Relaxed structures: NbFe2Al

Biaxial strain was applied to NbFe2Al in the (001) plane. Positive strain is tensile. The atoms and the rest of the lattice relaxed, so that the only stress is the imposed one.

NbFe2Al (Fm-3m), -1.5% biaxial strain in the (001) plane, relaxed in PBE (VASP):
{"group": "I4/mmm", "cell": {"a": 4.114, "c": 5.969}, "sites": [["Al", "2b", 0, 0, 0.5], ["Fe", "4d", 0, 0.5, 0.25], ["Nb", "2a", 0, 0, 0]]}

NbFe2Al (Fm-3m), -0.75% biaxial strain in the (001) plane, relaxed in PBE (VASP):
{"group": "I4/mmm", "cell": {"a": 4.146, "c": 5.937}, "sites": [["Al", "2b", 0, 0, 0.5], ["Fe", "4d", 0, 0.5, 0.25], ["Nb", "2a", 0, 0, 0]]}

NbFe2Al (Fm-3m), +0.75% biaxial strain in the (001) plane, relaxed in PBE (VASP):
{"group": "I4/mmm", "cell": {"a": 4.208, "c": 5.879}, "sites": [["Al", "2b", 0, 0, 0.5], ["Fe", "4d", 0, 0.5, 0.25], ["Nb", "2a", 0, 0, 0]]}

NbFe2Al (Fm-3m), +1.5% biaxial strain in the (001) plane, relaxed in PBE (VASP):
{"group": "I4/mmm", "cell": {"a": 4.24, "c": 5.853}, "sites": [["Al", "2b", 0, 0, 0.5], ["Fe", "4d", 0, 0.5, 0.25], ["Nb", "2a", 0, 0, 0]]}

NbFe2Al (Fm-3m), +1.5% biaxial strain in the (001) plane, other dimensions held, relaxed in PBE (VASP):
{"group": "I4/mmm", "cell": {"a": 4.24, "c": 5.907}, "sites": [["Al", "2b", 0, 0, 0.5], ["Fe", "4d", 0, 0.5, 0.25], ["Nb", "2a", 0, 0, 0]]}
